Trigonal La2Rh3Ge from first principles

This crystal was built from Y2Rh3Ge (R-3m) by replacing Y by La.

Our DFT code relaxed the cell in r2SCAN, with our DFT code's soft PAW datasets, plane waves to 500 eV, Gaussian smearing of 0.1 eV. A copy was also relaxed with PBEsol (our DFT code).

Computing times, on virtual CPUs of a shared AMD EPYC server
Method | k-points | One run
r2SCAN (our DFT code) | 9×9×9 | 63 s on 1 CPU
PBEsol (our DFT code) | 9×9×9 | 36 s on 1 CPU
OFR2 (VASP) | 9×9×9 | not given
r2SCAN+SOC (our DFT code) | 9×9×9 | 54 s on 2 CPUs
HSE06 (our DFT code) | 7×7×7 | 39 s on 6 CPUs
PBEsol+DMFT (w2dynamics) | 8×8×8 | not given
One run is the wall time to compute the 6-atom cell from scratch, at fixed geometry with those k-points, plus any analysis of its bands, orbitals and charges, which differs between methods. DMFT's k-points and times are for primitive cells, which can have fewer atoms, and one run covers its bands and all the iterations of its loop.

The plasma energy is the unscreened one, from the bands' slopes on the Fermi surface, which was sampled on a fine grid of its own, and not on the k-mesh. It is not the plasmon's energy, which is shifted by transitions between bands. Among metals that have been measured, Drude fits to optical data mostly come within 10% of such values for simple and noble metals. They are up to about 40% lower for transition metals and their compounds, and lower still for strongly correlated ones. The mean over directions is a root mean square. The resistivity is only the part that phonons cause in a perfect, ordered crystal, by the Boltzmann equation with harmonic phonons and no thermal expansion. In tests, half of 74 compounds measured 1.1 to 2 times r2SCAN's value, or 1.2 to 2.1 times PBEsol's, in part from their defects. A quarter measured more, carbides often several times as much, and a few about a third less than was computed. The mean over directions is the inverse of the mean conductivity, and is near a polycrystal's value.

Property | Method and value
Formation energy (eV/atom) | r2SCAN gives −0.878, PBEsol gives −0.838
Volume per atom (Å³) | r2SCAN gives 18.97, PBEsol gives 18.37
Resistivity from phonons at 300 K (mean over directions), in μΩ cm | r2SCAN gives 29.1, PBEsol gives 28.5
Drude plasma energy (mean over directions), in eV | r2SCAN gives 4.43, PBEsol gives 4.36

It has no band gap in r2SCAN. It has none in HSE06 either. Dynamical mean-field theory (PBEsol+DMFT in w2dynamics; U = 4.5 eV and J = 0.67 eV on Rh d; no 4f states) describes the paramagnet at 600 K. Such results depend on U and J. The paramagnet is a Fermi liquid. It has a mass enhancement of 1.1 and no large unscreened d moment.

At 0 K, r2SCAN finds no imaginary vibration in a supercell of 48 atoms.

The crystal is trigonal (R-3m). Its primitive cell in POSCAR format:
La2Rh3Ge
1.0
2.8632 1.6531 4.0072
-2.8632 1.6531 4.0072
0 -3.3061 4.0072
Ge La Rh
1 2 3
Direct
0 0 0
0.3684 0.3684 0.3684
0.6316 0.6316 0.6316
0 0 0.5
0.5 0 0
0 0.5 0